Relaxed structures: ScVGe2Si2

Films of ScVGe2Si2 with (010) faces were cut to different thicknesses. Each has the bulk's composition, and bare surfaces. Indices refer to the conventional cell of the ordered crystal (Amm2). The in-plane lattice was held at the bulk's, and all atoms relaxed.

The (010) surface of ScVGe2Si2 (Amm2), 3.6 Å film, relaxed in PBEsol (Quantum ESPRESSO):
12
Lattice="13.9162 0 0 0 3.6371 0 0 0 14.8132" pbc="T T F"
Ge 0.288 1.819 5.196
Si 12.847 0 6.059
V 1.467 0 6.756
Sc 6.638 1.819 6.762
Ge 9.48 1.819 6.753
Si 4.07 0 7.174
Si 11.028 0 7.639
V 8.426 0 8.057
Ge 2.521 1.819 8.061
Sc 13.596 1.819 8.051
Si 5.889 0 8.754
Ge 7.246 1.819 9.618

The (010) surface of ScVGe2Si2 (Amm2), 5.4 Å film, relaxed in PBEsol (Quantum ESPRESSO):
18
Lattice="13.9162 0 0 0 3.6371 0 0 0 16.6264" pbc="T T F"
Ge 1.21 1.819 6.275
Sc 5.568 1.819 6.342
Si 3.378 0 6.512
Ge 10.064 1.819 6.49
Si 13.527 0 6.604
V 8.216 0 6.793
V 1.565 0 8.313
Si 5.928 0 8.313
Si 10.203 0 8.313
Ge 3.503 1.819 8.313
Ge 7.687 1.819 8.313
Sc 12.433 1.819 8.313
V 8.216 0 9.834
Si 13.527 0 10.022
Si 3.378 0 10.114
Ge 10.064 1.819 10.137
Sc 5.568 1.819 10.285
Ge 1.21 1.819 10.351

The (010) surface of ScVGe2Si2 (Amm2), 7.3 Å film, relaxed in PBEsol (Quantum ESPRESSO):
24
Lattice="13.9162 0 0 0 3.6371 0 0 0 18.4396" pbc="T T F"
Si 13.666 0 6.246
Ge 1.33 1.819 6.207
Ge 9.919 1.819 6.365
Sc 5.554 1.819 6.589
Si 3.395 0 6.677
V 8.172 0 6.909
Sc 12.495 1.819 7.948
Si 10.271 0 8.133
V 1.472 0 8.356
Ge 3.435 1.819 8.449
Si 6.045 0 8.504
Ge 7.743 1.819 8.517
Si 13.003 0 9.935
Ge 0.785 1.819 9.922
Ge 10.393 1.819 9.991
V 8.43 0 10.084
Si 3.313 0 10.306
Sc 5.537 1.819 10.492
V 1.214 0 11.531
Si 10.353 0 11.763
Sc 12.512 1.819 11.851
Ge 2.961 1.819 12.075
Si 6.708 0 12.194
Ge 8.288 1.819 12.232
